Relaxed structures: HfZrTi4N6

Films of HfZrTi4N6 with (100) faces were cut to different thicknesses. Each has the bulk's composition, and bare surfaces. Indices refer to the conventional cell of the ordered crystal (C2/m). The in-plane lattice was held at the bulk's, and all atoms relaxed.

The (100) surface of HfZrTi4N6 (C2/m), 4.6 Å film, relaxed in PBEsol (Quantum ESPRESSO):
12
Lattice="4.3382 0 0 0 6.1138 0 0 0 16.1842" pbc="T T F"
N 2.169 3.069 6.547
N 2.169 6.097 6.547
Ti 0 3.053 6.739
Ti 0 6.112 6.739
N 0 1.526 8.092
Zr 2.169 1.526 8.092
N 0 4.583 8.092
Hf 2.169 4.583 8.092
Ti 0 3.053 9.445
Ti 0 6.112 9.445
N 2.169 3.069 9.637
N 2.169 6.097 9.637

The (100) surface of HfZrTi4N6 (C2/m), 9.2 Å film, relaxed in PBEsol (Quantum ESPRESSO):
24
Lattice="4.3382 0 0 0 6.1138 0 0 0 20.7717" pbc="T T F"
N 2.169 3.069 6.567
N 2.169 6.095 6.567
Ti 0 3.055 6.763
Ti 0 6.109 6.765
Zr 2.169 1.525 8.03
Hf 2.169 4.582 8.039
N 0 1.524 8.077
N 0 4.583 8.083
Ti 0 0 9.604
Ti 0 3.049 9.597
N 2.169 3.067 9.694
N 2.169 6.097 9.696
N 0 1.538 11.076
N 0 4.568 11.077
Ti 2.169 1.521 11.167
Ti 2.169 4.585 11.175
Hf 0 3.053 12.733
N 2.169 3.052 12.689
Zr 0 6.11 12.741
N 2.169 6.111 12.695
Ti 2.169 1.526 14.007
Ti 2.169 4.58 14.008
N 0 1.54 14.205
N 0 4.566 14.204

The (100) surface of HfZrTi4N6 (C2/m), 13.8 Å film, relaxed in PBEsol (Quantum ESPRESSO):
36
Lattice="4.3382 0 0 0 6.1138 0 0 0 25.3592" pbc="T T F"
N 2.169 3.067 6.584
N 2.169 6.094 6.585
Ti 0 3.054 6.778
Ti 0 6.107 6.782
Zr 2.169 1.524 8.039
Hf 2.169 4.58 8.049
N 0 1.523 8.072
N 0 4.581 8.083
Ti 0 3.048 9.625
Ti 0 6.113 9.635
N 2.169 3.065 9.711
N 2.169 6.095 9.712
N 0 1.539 11.095
N 0 4.565 11.095
Ti 2.169 1.518 11.174
Ti 2.169 4.585 11.186
Hf 0 3.052 12.68
N 2.169 3.052 12.68
Zr 0 6.109 12.68
N 2.169 6.109 12.68
Ti 2.169 1.519 14.173
Ti 2.169 4.586 14.185
N 0 1.539 14.264
N 0 4.565 14.264
N 2.169 0.009 15.648
N 2.169 3.039 15.648
Ti 0 3.056 15.735
Ti 0 6.105 15.724
N 0 1.523 17.277
Hf 2.169 1.524 17.31
N 0 4.581 17.287
Zr 2.169 4.58 17.32
Ti 0 3.05 18.581
Ti 0 6.111 18.577
N 2.169 0.01 18.775
N 2.169 3.036 18.775
